Hexagonal Hf2GeSn from first principles

This crystal was modelled from Si2GeSn (P-6m2; itself made from Ge by substitution) by replacing Si by Hf.

Method
VASP relaxed the cell in PBEsol, with PBE PAW potentials (Ge_d, Sn_d, Hf_pv), a 500 eV cutoff, Gaussian smearing of 0.1 eV. A copy was also relaxed with r2SCAN (our DFT code) and PBE (our DFT code).

Computing times, on virtual CPUs of a shared Intel Xeon (Granite Rapids) server
Method | k-points | One run
PBEsol (VASP) | 10×10×3 | not given
PBE (our DFT code) | 10×10×3 | 40 s on 1 CPU
r2SCAN (our DFT code) | 10×10×3 | 1.8 min on 1 CPU
One run is the wall time to compute the 8-atom cell from scratch, at fixed geometry with those k-points, plus any analysis of its bands, orbitals and charges, which differs between methods.

An atom moved by 3.7 Å as the cell relaxed, so its bonds may not be those that it was built with. The cell's proportions changed by 43% as it relaxed. A machine-learned potential finds that this structure, once disturbed, distorts and gains at least 125 meV per atom. The density of states is a broadened average over interpolated bands, and can be 20% or more from the value at the Fermi level itself.

Structure
data_Hf2GeSn
_symmetry_space_group_name_H-M 'P-6m2'
_symmetry_Int_Tables_number 187
_cell_length_a 3.523
_cell_length_b 3.523
_cell_length_c 16.675
_cell_angle_alpha 90
_cell_angle_beta 90
_cell_angle_gamma 120
loop_
_atom_site_label
_atom_site_fract_x
_atom_site_fract_y
_atom_site_fract_z
Hf1 0 0 0.0894
Hf2 0.3333 0.6667 0.2828
Ge1 0.6667 0.3333 0.186
Sn1 0 0 0.415

Properties
Property | PBEsol | r2SCAN | PBE
Formation energy (eV/atom) | −0.152 | −0.119 | −0.097
Volume per atom (Å³) | 22.40 | 23.13 | 23.45
Density of states at E_F (states/eV per atom) | 0.43 | 0.43 | 0.48

It has no band gap in PBEsol, and the states at the Fermi level are mainly Hf d. The machine-learned potential MACE-MPA-0 has no result, as it relaxes the crystal to another structure.